SrCuPtGa2 (I-4m2)

SrCuPtGa2 was derived from SrCuPtGe2 (I-4m2) by replacing Ge by Ga.

r2SCAN: meta-GGA DFT, gave the structure
HSE06: hybrid DFT, relaxed for itself

Computing times, on virtual CPUs of a shared AMD EPYC server
Method | k-points | One run
r2SCAN | 10×10×10 | 90 s on 1 CPU
r2SCAN+SOC | 10×10×10 | 3.3 min on 1 CPU
HSE06 | 8×8×8 | 2.2 min on 6 CPUs
One run is the wall time to compute the 5-atom cell from scratch, at fixed geometry with those k-points, plus any analysis of its bands, orbitals and charges, which differs between methods.

A machine-learned potential finds that this structure, once disturbed, distorts and gains at least 9 meV per atom. The plasma energy is the unscreened one, from the bands' slopes on the Fermi surface, which was sampled on a fine grid of its own, and not on the k-mesh. It is not the plasmon's energy, which is shifted by transitions between bands. Among metals that have been measured, Drude fits to optical data mostly come within 10% of such values for simple and noble metals. They are up to about 40% lower for transition metals and their compounds, and lower still for strongly correlated ones. The mean over directions is a root mean square. Spin-orbit coupling can matter with Pt: in tests on metals with 5d elements, it lowered the plasma energy by 5% typically and 17% at most. The product ρλ of resistivity and mean free path follows from the Fermi surface alone, which was sampled on a fine grid of its own, and not on the k-mesh. It assumes one mean free path λ for all electrons, and gives neither ρ nor λ by itself. The smaller it is, the less resistivity a thin film's or wire's surfaces add. As a guide to real films it is rough: among metals that have been measured, fits to resistivity against thickness match it for some, and are larger for most, at times tenfold. The mean over directions is a harmonic one, and can be far from the value in any one direction: here the values in the basal plane and along c differ by a factor of up to 1.8. Spin-orbit coupling can matter with Pt: in tests on W and Pt, it raised ρλ by 10 to 25%. HSE06 tends to make a metal's bands too wide and its moments too large, so a GGA is often nearer to measurement.

The crystal is tetragonal, I-4m2 (No. 119), with a = 4.367 Å, c = 10.279 Å. Its sites are Cu 2d (1/2, 0, 1/4); Ga 4e (0, 0, 0.3671); Sr 2a (0, 0, 0); Pt 2c (0, 1/2, 1/4).

Property | Method and value
Formation energy (eV/atom) | r2SCAN gives −0.598, HSE06 gives −0.594
Volume per atom (Å³) | r2SCAN gives 19.61, HSE06 gives 20.05
Drude plasma energy (mean over directions), in eV | r2SCAN gives 5.52
Resistivity times mean free path, ρλ (mean over directions), in 10⁻¹⁶ Ω m² | r2SCAN gives 12.0

It has no band gap in r2SCAN. It has none in HSE06 either.

At 0 K, PBEsol in a DFT program finds no imaginary vibration at the zone centre, though the machine-learned potential PET-OMat-S finds it unstable against strain.